Monoclinic Al3GaN3P from first principles

This crystal was derived from Al4N3P (Pm; itself made from AlN by substitution) by replacing 25% of the Al by Ga in an ordered pattern.

Method
Structure relaxed by r2SCAN in the program VASP. Also run on that structure: the hybrid HSE06 (PySCF). Relaxed separately: PBEsol (VASP) and the machine-learned potential SevenNet-l3i5.

Computing times, on virtual CPUs of a shared Intel Xeon server
Method | k-points | One run
r2SCAN (VASP) | 5×8×5 | not given
PBEsol (VASP) | 5×8×5 | not given
mBJ (VASP) | 5×8×5 | not given
HSE06 (PySCF) | 3×5×3 | 2.1 h on 1 CPU
SevenNet-l3i5 | n/a | under 1 s on 1 CPU
One run is the wall time to compute the 8-atom cell from scratch, at fixed geometry with those k-points, plus any analysis of its bands, orbitals and charges, which differs between methods.

The formation energy's elemental references include orthorhombic P.

Structure
The crystal is monoclinic, Pm (No. 6), with a = 5.363 Å, b = 3.297 Å, c = 5.738 Å, β = 90.1°. Its sites are N 1a (0.107, 0, 0.821), 1b (0.622, 1/2, 0.661), 1b (0.124, 1/2, 0.348); Ga 1a (0.480, 0, 0.801); Al 1b (0.984, 1/2, 0.666), 1b (0.472, 1/2, 0.373), 1a (0.061, 0, 0.168); P 1a (0.631, 0, 0.162). Ga has 3 N at 1.99 to 2.00 and 1 P at 2.22 Å.

Properties
Property | Method and value
Band gap (eV) | r2SCAN gives 0.83, HSE06 gives 1.34, PBEsol gives 0.28
Formation energy (eV/atom) | r2SCAN gives −1.004, PBEsol gives −0.884, SevenNet-l3i5 gives −0.827
Volume per atom (Å³) | r2SCAN gives 12.68, PBEsol gives 12.69, SevenNet-l3i5 gives 12.76
Bulk modulus (GPa) | SevenNet-l3i5 gives 141
Harmonic-mean electron mass (m_e) | r2SCAN gives 0.242
Harmonic-mean hole mass (m_e) | r2SCAN gives 0.40

In r2SCAN the gap is direct; the valence edge is mainly P p; the conduction edge is mainly N s and Al s.

Stability
At 0 K, SevenNet-l3i5 finds no imaginary vibration in a supercell of 32 atoms.